Y5Ni15B4 (P4/mmm)

The starting structure is that of Lu5Rh15B4 (P4/mmm), with Rh replaced by Ni, and Lu replaced by Y.

VASP relaxed the atoms and the lattice in PBE, with PBE PAW potentials (B, Ni_pv, Y_sv), a 520 eV cutoff, Gaussian smearing of 0.1 eV and 7×7×1 k-points along the computed cell's own vectors. The spins are collinear and spin–orbit coupling is left out, so no moment has an orbital part. An atom's moment is the part within a sphere round it, so the atoms' moments needn't add up to the cell's.

Computing times, on virtual CPUs of a shared server
Method | k-points | Work | Runs | Total CPU time
PBE (VASP) | 7×7×1 | 1 cell of 24 atoms, relaxed | 2 | 2.5 h
A total includes any relaxation, mostly from another method's geometry, and further runs for band edges, spin states, other properties or references, whose cells and meshes can differ.

The PBE formation energy is against the pure elements, each relaxed by the same method, and has no fitted corrections. In a test on known compounds, such values lay typically 0.05 eV per atom from measured enthalpies, and over 0.18 in one case of ten. It doesn't show whether the crystal is stable against other compounds.

The crystal is tetragonal, P4/mmm (No. 123), with a = 3.774 Å, c = 21.838 Å. These and the sites are of the conventional cell, and the computed one has 24 atoms.

Element | Site | Position | Spin moment in PBE (μB)
B | 2h | 1/2, 1/2, 0.1631 | 0.00
B | 2h | 1/2, 1/2, 0.3674 | 0.00
Ni | 2h | 1/2, 1/2, 0.0712 | 0.00
Ni | 2h | 1/2, 1/2, 0.2742 | 0.00
Ni | 1d | 1/2, 1/2, 1/2 | 0.00
Ni | 2f | 0, 1/2, 0 | 0.00
Ni | 4i | 0, 1/2, 0.2010 | 0.00
Ni | 4i | 0, 1/2, 0.4075 | 0.00
Y | 2g | 0, 0, 0.1007 | 0.00
Y | 2g | 0, 0, 0.3065 | 0.00
Y | 1b | 0, 0, 1/2 | 0.00

Net spin moment of the 24-atom cell: PBE gives 0.00 μB
Formation energy: PBE gives −0.415 eV/atom
Volume: PBE gives 12.96 Å³ per atom

In PBE the state given has no atom with a moment of 0.1 μB or more, and no gap or one of under 0.1 eV. Its spins started with sizes of 1.5 μB on Ni. The crystal was relaxed from a start with parallel spins. No antiparallel start was tried, and one might keep its moments. The relaxation kept the symmetry of the atoms and their starting spins. Any distortions of under 0.02 Å were then averaged out.